Relaxed structures: HfZr2Pt2NiAl3

The Zr and Hf atoms of HfZr2Pt2NiAl3 were arranged in different patterns on the sites that they share. All patterns used one cell of 18 atoms with 6 of these sites, and the atoms and the lattice relaxed.

HfZr2Pt2NiAl3 (Amm2), relaxed in r2SCAN:
{"group": "Amm2", "cell": {"a": 3.547, "b": 12.2, "c": 7.075}, "sites": [["Al", "2b", 0.5, 0, 0.6404], ["Al", "4e", 0.5, 0.1216, 0.2757], ["Hf", "2a", 0, 0, 0.9999], ["Ni", "2a", 0, 0, 0.3953], ["Pt", "4e", 0.5, 0.165, 0.8987], ["Zr", "4d", 0, 0.1995, 0.5972]]}

HfZr2Pt2NiAl3 (Amm2), relaxed in PBEsol:
{"group": "Amm2", "cell": {"a": 3.513, "b": 12.161, "c": 7.051}, "sites": [["Al", "2b", 0.5, 0, 0.6423], ["Al", "4e", 0.5, 0.123, 0.2749], ["Hf", "2a", 0, 0, 0.001], ["Ni", "2a", 0, 0, 0.3952], ["Pt", "4e", 0.5, 0.1651, 0.8986], ["Zr", "4d", 0, 0.1988, 0.5965]]}

HfZr2Pt2NiAl3 (Imm2), relaxed in PBEsol:
{"group": "Imm2", "cell": {"a": 7.006, "b": 12.161, "c": 7.053}, "sites": [["Al", "4c", 0.2265, 0.5, 0.8543], ["Al", "8e", 0.234, 0.1222, 0.7294], ["Hf", "4d", 0, 0.2937, 0.9308], ["Ni", "2a", 0, 0, 0.5771], ["Ni", "2b", 0, 0.5, 0.1141], ["Pt", "8e", 0.2197, 0.3308, 0.6086], ["Zr", "2a", 0, 0, 0.0236], ["Zr", "2b", 0, 0.5, 0.4841], ["Zr", "4d", 0, 0.1929, 0.3821]]}

HfZr2Pt2NiAl3 (Cm), relaxed in PBEsol:
{"group": "Cm", "cell": {"a": 14.029, "b": 7.018, "c": 7.058, "beta": 120.1}, "sites": [["Al", "4b", 0, 0.2744, 0.6454], ["Al", "4b", 0.1223, 0.2355, 0.3925], ["Al", "4b", 0.3779, 0.2654, 0.1486], ["Hf", "2a", 0.2068, 0.5, 0.7763], ["Hf", "2a", 0.4997, 0, 0.0157], ["Ni", "2a", 0.0003, 0, 0.4222], ["Ni", "2a", 0.0009, 0.5, 0.3851], ["Pt", "4b", 0.168, 0.2828, 0.0591], ["Pt", "4b", 0.3317, 0.2201, 0.7254], ["Zr", "2a", 0.0003, 0, 0.9765], ["Zr", "2a", 0.1925, 0, 0.81], ["Zr", "2a", 0.2926, 0, 0.3622], ["Zr", "2a", 0.3072, 0.5, 0.425]]}

HfZr2Pt2NiAl3 (Ima2), relaxed in PBEsol:
{"group": "Ima2", "cell": {"a": 7.04, "b": 12.178, "c": 7.03}, "sites": [["Al", "4a", 0, 0, 0.1079], ["Al", "8c", 0.0097, 0.1231, 0.4783], ["Hf", "4b", 0.25, 0.1935, 0.1589], ["Ni", "4b", 0.25, 0.5064, 0.8542], ["Pt", "8c", 0.02, 0.1672, 0.8538], ["Zr", "4b", 0.25, 0.5111, 0.2542], ["Zr", "4b", 0.25, 0.7035, 0.6532]]}
